CdY2ScC (P4/mmm)

CdY2ScC was built from MgY2ScC (P4/mmm) by replacing Mg by Cd.

r2SCAN: meta-GGA DFT (our DFT code), gave the structure
HSE06: hybrid DFT (our DFT code), relaxed for itself
PBEsol: plane-wave DFT (our DFT code), relaxed for itself
PET-MAD-S 1.6: machine-learned potential, relaxed for itself

Computing times, on virtual CPUs of a shared AMD EPYC server
Method | k-points | One run
r2SCAN (our DFT code) | 8×8×9 | 52 s on 1 CPU
r2SCAN (GPAW) | 8×8×9 | not given
PBEsol (our DFT code) | 8×8×9 | 31 s on 1 CPU
r2SCAN+SOC (our DFT code) | 8×8×9 | 97 s on 1 CPU
OFR2 (VASP) | 8×8×9 | not given
HSE06 (our DFT code) | 7×7×7 | 42 s on 4 CPUs
PET-MAD-S 1.6 | n/a | under 1 s on 1 CPU
One run is the wall time to compute the 5-atom cell from scratch, at fixed geometry with those k-points, plus any analysis of its bands, orbitals and charges, which differs between methods.

A machine-learned potential finds that this structure, once disturbed, distorts and gains at least 6 meV per atom. The formation energy's elemental references include diamond-cubic C. HSE06 tends to make a metal's bands too wide and its moments too large, so a GGA is often nearer to measurement. The density of states is a broadened average over interpolated bands, and can be 20% or more from the value at the Fermi level itself.

The crystal is tetragonal, P4/mmm (No. 123), with a = 4.988 Å, c = 4.470 Å. Its sites are C 1b (0, 0, 1/2); Cd 1c (1/2, 1/2, 0); Sc 1a (0, 0, 0); Y 2e (0, 1/2, 1/2).

Property | r2SCAN | HSE06 | PBEsol | PET-MAD-S 1.6
Formation energy (eV/atom) | −0.534 | −0.515 | −0.428 | −0.528
Volume per atom (Å³) | 22.24 | 22.27 | 21.51 | 21.87
Bulk modulus (GPa) | n/a | 83 | 84 | 81
Density of states at E_F (states/eV per atom) | 0.72 | 0.47 | 0.82 | n/a
Shear modulus (GPa) | n/a | 65 | 59 | 58
Debye temperature from elasticity (K) | n/a | 413 | 392 | 390
Highest phonon at Γ (cm⁻¹) | n/a | 448 | 427 | 441

It has no band gap in r2SCAN, and the states at the Fermi level are mainly Y d and Sc d. It has none in HSE06 either.

At 0 K, PBEsol finds no imaginary vibration at the zone centre, though PET-MAD-S 1.6 finds it unstable, with imaginary vibration in a supercell of 40 atoms (down to 77i cm⁻¹).